Relaxed structures: LaYCu2

Films of LaYCu2 with (110) faces were cut to different thicknesses. Each has the bulk's composition, and bare surfaces. The in-plane lattice was held at the bulk's, and all atoms relaxed.

The (110) surface of LaYCu2 (Fm-3m), 5.0 Å film, relaxed in r2SCAN:
8
Lattice="5.0362 0 0 0 7.1223 0 0 0 15.4847" pbc="T T F"
La 2.518 3.561 6.082
Y 2.518 0 6.729
Cu 0 1.448 6.988
Cu 0 5.674 6.988
Cu 2.518 2.113 8.497
Cu 2.518 5.009 8.497
Y 0 3.561 8.756
La 0 0 9.402

The (110) surface of LaYCu2 (Fm-3m), 5.0 Å film, relaxed in PBEsol:
8
Lattice="4.9694 0 0 0 7.0278 0 0 0 15.4847" pbc="T T F"
La 2.485 3.514 6.115
Y 2.485 0 6.69
Cu 0 1.455 6.996
Cu 0 5.573 6.996
Cu 2.485 2.059 8.488
Cu 2.485 4.969 8.488
Y 0 3.514 8.795
La 0 0 9.37

The (110) surface of LaYCu2 (Fm-3m), 7.5 Å film, relaxed in r2SCAN:
12
Lattice="5.0362 0 0 0 7.1223 0 0 0 17.9694" pbc="T T F"
La 2.518 3.561 6.366
Y 2.518 0 6.594
Cu 0 1.705 6.726
Cu 0 5.417 6.726
La 0 0 8.985
Cu 2.518 2.053 8.985
Y 0 3.561 8.985
Cu 2.518 5.069 8.985
Cu 0 1.705 11.243
Cu 0 5.417 11.243
Y 2.518 0 11.376
La 2.518 3.561 11.603

The (110) surface of LaYCu2 (Fm-3m), 7.5 Å film, relaxed in PBEsol:
12
Lattice="4.9694 0 0 0 7.0278 0 0 0 17.9694" pbc="T T F"
La 2.485 3.514 6.382
Y 2.485 0 6.619
Cu 0 1.702 6.753
Cu 0 5.326 6.753
La 0 0 8.985
Cu 2.485 2.014 8.985
Y 0 3.514 8.985
Cu 2.485 5.014 8.985
Cu 0 1.702 11.217
Cu 0 5.326 11.217
Y 2.485 0 11.351
La 2.485 3.514 11.587

The (110) surface of LaYCu2 (Fm-3m), 9.9 Å film, relaxed in r2SCAN:
16
Lattice="5.0362 0 0 0 7.1223 0 0 0 20.4541" pbc="T T F"
La 2.518 3.561 6.12
Y 2.518 0 6.555
Cu 0 1.62 6.809
Cu 0 5.502 6.809
Cu 2.518 2.026 8.541
Cu 2.518 5.096 8.541
Y 0 3.561 8.88
La 0 0 9.193
La 2.518 3.561 11.261
Y 2.518 0 11.574
Cu 0 1.535 11.913
Cu 0 5.588 11.913
Cu 2.518 1.941 13.646
Cu 2.518 5.181 13.646
Y 0 3.561 13.899
La 0 0 14.334

The (110) surface of LaYCu2 (Fm-3m), 9.9 Å film, relaxed in PBEsol:
16
Lattice="4.9694 0 0 0 7.0278 0 0 0 20.4541" pbc="T T F"
La 2.485 3.514 6.203
Y 2.485 0 6.555
Cu 0 1.63 6.863
Cu 0 5.398 6.863
Cu 2.485 1.945 8.587
Cu 2.485 5.083 8.587
Y 0 3.514 8.954
La 0 0 9.198
La 2.485 3.514 11.256
Y 2.485 0 11.5
Cu 0 1.569 11.867
Cu 0 5.459 11.867
Cu 2.485 1.884 13.591
Cu 2.485 5.144 13.591
Y 0 3.514 13.899
La 0 0 14.251

The (110) surface of LaYCu2 (Fm-3m), 12.4 Å film, relaxed in r2SCAN:
20
Lattice="5.0362 0 0 0 7.1223 0 0 0 22.9388" pbc="T T F"
La 2.518 3.561 6.178
Y 2.518 0 6.538
Cu 0 1.658 6.759
Cu 0 5.464 6.759
Cu 2.518 2.025 8.65
Cu 2.518 5.097 8.65
Y 0 3.561 8.916
La 0 0 9.101
Y 2.518 0 11.469
Cu 0 1.835 11.469
La 2.518 3.561 11.469
Cu 0 5.287 11.469
La 0 0 13.838
Y 0 3.561 14.023
Cu 2.518 2.025 14.289
Cu 2.518 5.097 14.289
Cu 0 1.658 16.18
Cu 0 5.464 16.18
Y 2.518 0 16.401
La 2.518 3.561 16.761

The (110) surface of LaYCu2 (Fm-3m), 12.4 Å film, relaxed in PBEsol:
20
Lattice="4.9694 0 0 0 7.0278 0 0 0 22.9388" pbc="T T F"
La 2.485 3.514 6.249
Y 2.485 0 6.57
Cu 0 1.639 6.823
Cu 0 5.389 6.823
Cu 2.485 1.96 8.694
Cu 2.485 5.067 8.694
Y 0 3.514 8.957
La 0 0 9.149
Y 2.485 0 11.469
Cu 0 1.845 11.469
La 2.485 3.514 11.469
Cu 0 5.182 11.469
La 0 0 13.79
Y 0 3.514 13.982
Cu 2.485 1.96 14.245
Cu 2.485 5.067 14.245
Cu 0 1.639 16.116
Cu 0 5.389 16.116
Y 2.485 0 16.369
La 2.485 3.514 16.689
